Relaxed structures: PbCd2SSe2

In PbCd2SSe2, every Cd atom was replaced by Mg, Zn or Hg. Each began in the structure of PbCd2SSe2, and the atoms and the lattice relaxed within its symmetry.

PbMg2SSe2 (P-3m1), held on the lattice of PbCd2SSe2, relaxed in PBE:
{"group": "P-3m1", "cell": {"a": 4.105, "c": 10.102}, "sites": [["Mg", "2d", "1/3", "2/3", 0.3526], ["Pb", "1a", 0, 0, 0], ["S", "1b", 0, 0, 0.5], ["Se", "2d", "1/3", "2/3", 0.7991]]}
